Relaxed structures: GeSiO4

In GeSiO4, one O atom in 24 (site 5 of 5) was replaced by F or Cl. All runs used one cell of 36 atoms, in which the atoms and the lattice relaxed.

F substituting for O (site 5 of 5) in GeSiO4 (C2), 1 in 24, relaxed in PBE (VASP):
36
Lattice="0.0916 0 -8.5739 -4.5435 -7.7591 0.0497 -4.5435 7.7591 0.0497" pbc="T T T"
O -2.269 -3.83 -8.22
O -6.755 -1.26 -8.225
O -2.283 1.365 -8.205
Si -5.944 -5.013 -7.957
Si -1.408 -2.475 -7.989
Si -6.116 0.166 -7.917
O -5.919 -4.596 -6.396
O -1.38 -2.036 -6.432
O -5.884 0.545 -6.39
O -2.735 -3.962 -4.851
O -2.733 1.219 -4.866
O -7.299 -1.381 -4.813
Ge -1.453 2.458 -4.81
Ge -6.012 -0.153 -4.712
Ge -5.994 5.023 -4.744
O -4.498 -6.109 -4.237
O -4.498 -0.963 -4.237
O -4.498 4.203 -4.237
Ge -2.983 -0.153 -3.763
O -1.697 -1.381 -3.662
Ge -7.542 2.458 -3.665
Ge -3.001 5.023 -3.731
O -6.26 -3.962 -3.624
O -6.262 1.219 -3.609
O -3.077 -4.596 -2.079
O -3.111 0.545 -2.085
O -7.615 -2.036 -2.043
Si -2.88 0.166 -0.558
Si -3.052 -5.013 -0.517
Si -7.587 -2.475 -0.485
O -6.726 -3.83 -0.254
O -6.713 1.365 -0.27
O -2.24 -1.26 -0.249
O -4.543 -5.327 0.05
F -4.543 -0.07 0.05
O -4.543 5.089 0.05

Cl substituting for O (site 5 of 5) in GeSiO4 (C2), 1 in 24, relaxed in PBE (VASP):
36
Lattice="0.1462 0 -8.5516 -4.6632 -7.6659 0.0771 -4.6632 7.6659 0.0771" pbc="T T T"
O -2.426 -3.559 -8.28
O -2.285 1.504 -8.246
O -7.368 -1.056 -8.107
Si -5.996 -4.841 -7.883
Si -5.96 5.237 -7.921
Si -6.459 0.224 -7.785
O -1.271 -2.04 -6.428
O -5.966 -4.504 -6.303
O -6.188 0.584 -6.254
O -2.707 -4.004 -4.893
O -2.693 1.137 -4.945
Ge -1.443 2.398 -4.778
O -7.415 -1.447 -4.724
Ge -6.088 4.893 -4.731
Ge -6.165 -0.184 -4.599
O -4.59 -6.052 -4.199
O -4.59 -0.923 -4.199
O -4.59 4.092 -4.199
Ge -3.015 -0.184 -3.798
O -1.765 -1.447 -3.673
Ge -3.092 4.893 -3.667
Ge -7.737 2.398 -3.619
O -6.474 -4.004 -3.505
O -6.488 1.137 -3.452
O -3.215 -4.504 -2.095
O -2.992 0.584 -2.143
O -7.909 -2.04 -1.97
Si -2.721 0.224 -0.613
Si -3.184 -4.841 -0.514
Si -3.22 5.237 -0.476
O -1.812 -1.056 -0.29
O -6.896 1.504 -0.152
O -6.754 -3.559 -0.117
O -4.663 -5.184 0.077
Cl -4.663 -0.67 0.077
O -4.663 4.72 0.077
